Relaxed structures: IrRh3

Films of IrRh3 with (100) faces were cut to different thicknesses. Each has the bulk's composition, and bare surfaces. The in-plane lattice was held at the bulk's, and all atoms relaxed.

IrRh3 (I4/mmm), relaxed in r2SCAN+SOC:
{"group": "I4/mmm", "cell": {"a": 3.81, "c": 7.626}, "sites": [["Ir", "2b", 0, 0, 0.5], ["Rh", "2a", 0, 0, 0], ["Rh", "4d", 0, 0.5, 0.25]]}

The (100) surface of IrRh3 (I4/mmm), 3.8 Å film, relaxed in r2SCAN:
8
Lattice="7.6236 0 0 0 3.8081 0 0 0 14.8948" pbc="T T F"
Rh 3.812 1.904 6.354
Rh 1.677 0 6.556
Rh 5.947 0 6.556
Ir 0 1.904 6.903
Ir 3.812 0 7.992
Rh 2.135 1.904 8.339
Rh 5.488 1.904 8.339
Rh 0 0 8.541

The (100) surface of IrRh3 (I4/mmm), 3.8 Å film, relaxed in PBEsol:
8
Lattice="7.5869 0 0 0 3.7897 0 0 0 14.8948" pbc="T T F"
Rh 3.793 1.895 6.404
Rh 1.721 0 6.562
Rh 5.866 0 6.562
Ir 0 1.895 6.828
Ir 3.793 0 8.067
Rh 2.072 1.895 8.333
Rh 5.515 1.895 8.333
Rh 0 0 8.491

The (100) surface of IrRh3 (I4/mmm), 3.8 Å film, relaxed in r2SCAN+SOC:
8
Lattice="7.6265 0 0 0 3.8104 0 0 0 14.8948" pbc="T T F"
Rh 3.813 1.905 6.361
Rh 1.688 0 6.558
Rh 5.938 0 6.558
Ir 0 1.905 6.887
Ir 3.813 0 8.007
Rh 2.125 1.905 8.337
Rh 5.502 1.905 8.337
Rh 0 0 8.534

The (100) surface of IrRh3 (I4/mmm), 5.7 Å film, relaxed in r2SCAN:
12
Lattice="7.6236 0 0 0 3.8081 0 0 0 16.7897" pbc="T T F"
Rh 1.862 0 6.557
Rh 5.762 0 6.557
Ir 0 1.904 6.603
Rh 3.812 1.904 6.563
Rh 0 0 8.395
Ir 3.812 0 8.395
Rh 1.935 1.904 8.395
Rh 5.689 1.904 8.395
Rh 1.862 0 10.233
Rh 5.762 0 10.233
Ir 0 1.904 10.186
Rh 3.812 1.904 10.226

The (100) surface of IrRh3 (I4/mmm), 5.7 Å film, relaxed in PBEsol:
12
Lattice="7.5869 0 0 0 3.7897 0 0 0 16.7897" pbc="T T F"
Rh 1.859 0 6.566
Rh 5.728 0 6.566
Ir 0 1.895 6.605
Rh 3.793 1.895 6.57
Rh 0 0 8.395
Ir 3.793 0 8.395
Rh 1.92 1.895 8.395
Rh 5.667 1.895 8.395
Rh 1.859 0 10.224
Rh 5.728 0 10.224
Ir 0 1.895 10.185
Rh 3.793 1.895 10.219

The (100) surface of IrRh3 (I4/mmm), 5.7 Å film, relaxed in r2SCAN+SOC:
12
Lattice="7.6265 0 0 0 3.8104 0 0 0 16.7897" pbc="T T F"
Rh 1.863 0 6.556
Rh 5.764 0 6.556
Ir 0 1.905 6.599
Rh 3.813 1.905 6.563
Rh 0 0 8.395
Ir 3.813 0 8.395
Rh 1.933 1.905 8.395
Rh 5.694 1.905 8.395
Rh 1.863 0 10.234
Rh 5.764 0 10.234
Ir 0 1.905 10.191
Rh 3.813 1.905 10.227

The (100) surface of IrRh3 (I4/mmm), 7.6 Å film, relaxed in r2SCAN:
16
Lattice="7.6236 0 0 0 3.8081 0 0 0 18.6845" pbc="T T F"
Rh 1.831 0 6.533
Rh 5.793 0 6.533
Rh 3.812 1.904 6.532
Ir 0 1.904 6.605
Ir 3.812 0 8.307
Rh 0 0 8.427
Rh 1.911 1.904 8.387
Rh 5.713 1.904 8.387
Rh 1.901 0 10.297
Rh 5.723 0 10.297
Rh 3.812 1.904 10.258
Ir 0 1.904 10.378
Ir 3.812 0 12.08
Rh 0 0 12.152
Rh 1.981 1.904 12.152
Rh 5.642 1.904 12.152

The (100) surface of IrRh3 (I4/mmm), 7.6 Å film, relaxed in PBEsol:
16
Lattice="7.5869 0 0 0 3.7897 0 0 0 18.6845" pbc="T T F"
Rh 1.835 0 6.549
Rh 5.752 0 6.549
Rh 3.793 1.895 6.548
Ir 0 1.895 6.611
Ir 3.793 0 8.326
Rh 0 0 8.421
Rh 1.902 1.895 8.39
Rh 5.685 1.895 8.39
Rh 1.892 0 10.294
Rh 5.695 0 10.294
Rh 3.793 1.895 10.263
Ir 0 1.895 10.358
Rh 0 0 12.136
Ir 3.793 0 12.074
Rh 1.959 1.895 12.136
Rh 5.628 1.895 12.136

The (100) surface of IrRh3 (I4/mmm), 7.6 Å film, relaxed in r2SCAN+SOC:
16
Lattice="7.6265 0 0 0 3.8104 0 0 0 18.6845" pbc="T T F"
Rh 1.835 0 6.532
Rh 5.792 0 6.532
Rh 3.813 1.905 6.533
Ir 0 1.905 6.595
Ir 3.813 0 8.306
Rh 0 0 8.42
Rh 1.91 1.905 8.385
Rh 5.717 1.905 8.385
Rh 1.904 0 10.299
Rh 5.723 0 10.299
Rh 3.813 1.905 10.264
Ir 0 1.905 10.378
Ir 3.813 0 12.089
Rh 0 0 12.151
Rh 1.978 1.905 12.153
Rh 5.648 1.905 12.153

The (100) surface of IrRh3 (I4/mmm), 9.5 Å film, relaxed in r2SCAN:
20
Lattice="7.6236 0 0 0 3.8081 0 0 0 20.5793" pbc="T T F"
Rh 1.833 0 6.543
Rh 5.791 0 6.543
Rh 3.812 1.904 6.527
Ir 0 1.904 6.601
Ir 3.812 0 8.299
Rh 0 0 8.407
Rh 1.927 1.904 8.375
Rh 5.696 1.904 8.375
Rh 1.924 0 10.29
Rh 5.7 0 10.29
Ir 0 1.904 10.29
Rh 3.812 1.904 10.29
Rh 0 0 12.172
Rh 1.927 1.904 12.204
Rh 5.696 1.904 12.204
Ir 3.812 0 12.28
Rh 1.833 0 14.036
Rh 5.791 0 14.036
Ir 0 1.904 13.979
Rh 3.812 1.904 14.052

The (100) surface of IrRh3 (I4/mmm), 9.5 Å film, relaxed in PBEsol:
20
Lattice="7.5869 0 0 0 3.7897 0 0 0 20.5793" pbc="T T F"
Rh 3.793 1.895 6.547
Rh 1.836 0 6.561
Rh 5.751 0 6.561
Ir 0 1.895 6.612
Ir 3.793 0 8.321
Rh 0 0 8.409
Rh 1.914 1.895 8.383
Rh 5.673 1.895 8.383
Rh 1.912 0 10.29
Rh 5.675 0 10.29
Ir 0 1.895 10.29
Rh 3.793 1.895 10.29
Rh 0 0 12.17
Rh 1.914 1.895 12.196
Rh 5.673 1.895 12.196
Ir 3.793 0 12.258
Rh 1.836 0 14.019
Rh 5.751 0 14.019
Ir 0 1.895 13.968
Rh 3.793 1.895 14.033

The (100) surface of IrRh3 (I4/mmm), 9.5 Å film, relaxed in r2SCAN+SOC:
20
Lattice="7.6265 0 0 0 3.8104 0 0 0 20.5793" pbc="T T F"
Rh 1.839 0 6.54
Rh 5.788 0 6.54
Rh 3.813 1.905 6.527
Ir 0 1.905 6.595
Ir 3.813 0 8.304
Rh 0 0 8.402
Rh 1.926 1.905 8.374
Rh 5.7 1.905 8.374
Rh 1.924 0 10.29
Rh 5.702 0 10.29
Ir 0 1.905 10.29
Rh 3.813 1.905 10.29
Rh 0 0 12.178
Rh 1.926 1.905 12.205
Rh 5.7 1.905 12.205
Ir 3.813 0 12.275
Rh 1.839 0 14.039
Rh 5.788 0 14.039
Ir 0 1.905 13.985
Rh 3.813 1.905 14.053
